Computed properties of HgGaO2 (Cmmm)

This crystal was built from CuGaO2 (Cmmm; itself made from ZnO by substitution) by replacing Cu by Hg.

Structure relaxed by PBE in the program VASP. Also run on that structure: r2SCAN+D4 (VASP). Relaxed separately: the machine-learned potential SevenNet-l3i5.

Computing times, on virtual CPUs of a shared server
Method | k-points | One run
PBE (VASP) | 7×7×13 | 2.8 min on 6 CPUs
r2SCAN+D4 (VASP) | 7×7×13 | 10 min on 16 CPUs
SevenNet-l3i5 | n/a | under 1 s on 1 CPU
One run is the wall time to compute the 8-atom cell from scratch, at fixed geometry with those k-points, plus any analysis of its bands, orbitals and charges, which differs between methods.

An atom moved by 0.9 Å as the cell relaxed, so its bonds may not be those that it was built with. The cell's proportions changed by 33% as it relaxed. A machine-learned potential finds that this structure, once disturbed, distorts and gains at least 37 meV per atom. Spin-orbit coupling is left out of the properties listed below, though the crystal holds Hg.

Band gap (eV): PBE gives 0.32, r2SCAN+D4 gives 0.53
Formation energy (eV/atom): PBE gives −1.128, SevenNet-l3i5 gives −1.141
Volume per atom (Å³): PBE gives 18.16, SevenNet-l3i5 gives 18.51
Harmonic-mean electron mass (m_e): PBE gives 0.328
Harmonic-mean hole mass (m_e): PBE gives 0.53

In PBE the gap is indirect; the valence edge is mainly Hg s and O p. Local-orbital vdW-DF-cx in the program SIESTA disagrees on the band gap, giving 0.00 eV.

At 0 K, SevenNet-l3i5 finds it unstable, with imaginary vibration at the zone centre (down to 28i cm⁻¹).

data_HgGaO2
_symmetry_space_group_name_H-M 'Cmmm'
_symmetry_Int_Tables_number 65
_cell_length_a 8.754
_cell_length_b 10.427
_cell_length_c 3.183
_cell_angle_alpha 90
_cell_angle_beta 90
_cell_angle_gamma 90
loop_
_atom_site_label
_atom_site_fract_x
_atom_site_fract_y
_atom_site_fract_z
O1 0 0.2748 0.5
O2 0.3484 0 0
Hg1 0.1485 0 0.5
Ga1 0 0.3628 0

Ga has 4 O at 1.84 to 1.95 Å.